Monoclinic AgCuIn6 from first principles

The starting structure is that of AgIn3 (I4/mmm), with half of the Ag replaced by Cu in one ordered arrangement.

GPAW relaxed the cell in PBEsol, with GPAW's PBE PAW data sets, plane waves to 550 eV, Gaussian smearing of 0.1 eV. A copy was also relaxed with the machine-learned potential SevenNet-l3i5.

Computing times, on virtual CPUs of a shared server
Method | k-points | One run
PBEsol (GPAW) | 9×9×5 | 3.6 min on 8 CPUs
r2SCAN (GPAW) | 9×9×5 | 14 min on 8 CPUs
SevenNet-l3i5 | n/a | under 1 s on 1 CPU
One run is the wall time to compute the 8-atom cell from scratch, at fixed geometry with those k-points, plus any analysis of its bands, orbitals and charges, which differs between methods.

The density of states is a broadened average over interpolated bands, and can be 20% or more from the value at the Fermi level itself.

data_AgCuIn6
_symmetry_space_group_name_H-M 'C2/m'
_symmetry_Int_Tables_number 12
_cell_length_a 12.85
_cell_length_b 4.266
_cell_length_c 9.196
_cell_angle_alpha 90
_cell_angle_beta 133.01
_cell_angle_gamma 90
loop_
_atom_site_label
_atom_site_fract_x
_atom_site_fract_y
_atom_site_fract_z
Cu1 0 0 0.5
Ag1 0 0 0
In1 0.1428 0 0.3905
In2 0.6999 0 0.1677
In3 0.4137 0 0.2518

At 0 K, SevenNet-l3i5 finds almost no stiffness against one strain. In PBEsol it is unstable against its elements.

Property | Method and value
Formation energy (eV/atom) | PBEsol gives 0.049, SevenNet-l3i5 gives 0.037
Volume per atom (Å³) | PBEsol gives 23.04, SevenNet-l3i5 gives 24.87
Density of states at E_F (states/eV per atom) | PBEsol gives 0.37

It has no band gap in PBEsol, and the states at the Fermi level are mainly In p and In s.